Crystal record: V4NbN5 (R-3m)

This crystal was derived from Ti4NbN5 (R-3m; itself made from TiN by substitution) by replacing Ti by V.

How was it computed?
The geometry is from PBEsol (VASP, 520 eV cutoff) under symmetry constraints. Values from the machine-learned potential MACE-MPA-0 follow a separate relaxation.

Computing times, on virtual CPUs of a shared Intel Xeon (Granite Rapids) server
Method | k-points | One run
PBEsol (VASP) | 13×13×13 | not given
r2SCAN (our DFT code) | 13×13×13 | 2.7 min on 1 CPU
MACE-MPA-0 | n/a | under 1 s on 1 CPU
One run is the wall time to compute the 10-atom cell from scratch, at fixed geometry with those k-points, plus any analysis of its bands, orbitals and charges, which differs between methods.

A machine-learned potential finds that this structure, once disturbed, distorts and gains at least 24 meV per atom. The density of states is a broadened average over interpolated bands, and can be 20% or more from the value at the Fermi level itself.

Where are the atoms?
The crystal is trigonal (R-3m). Its primitive cell in POSCAR format:
V4NbN5
1.0
0 0 2.9204
0 2.5291 -1.4602
-12.0208 1.6861 0
N V Nb
5 4 1
Direct
0.2953 0.5906 0.1141
0.8978 0.7955 0.3067
0.5 0 0.5
0.1022 0.2045 0.6933
0.7047 0.4094 0.8859
0.5966 0.1933 0.2101
0.1991 0.3983 0.4026
0.8009 0.6017 0.5974
0.4034 0.8067 0.7899
0 0 0

What is known of its stability?
At 0 K, MACE-MPA-0 finds a vibration that is very soft or unstable.

What does the calculation predict?
Method | Formation energy (eV/atom) | Volume per atom (Å³) | Bulk modulus (GPa) | Density of states at E_F (states/eV per atom)
PBEsol | −1.182 | 8.88 | n/a | 0.75
MACE-MPA-0 | −1.016 | 8.99 | 273 | n/a

It has no band gap in PBEsol, and the states at the Fermi level are mainly V d. The tight-binding model GFN1-xTB disagrees on the volume per atom, giving 7.97 Å³.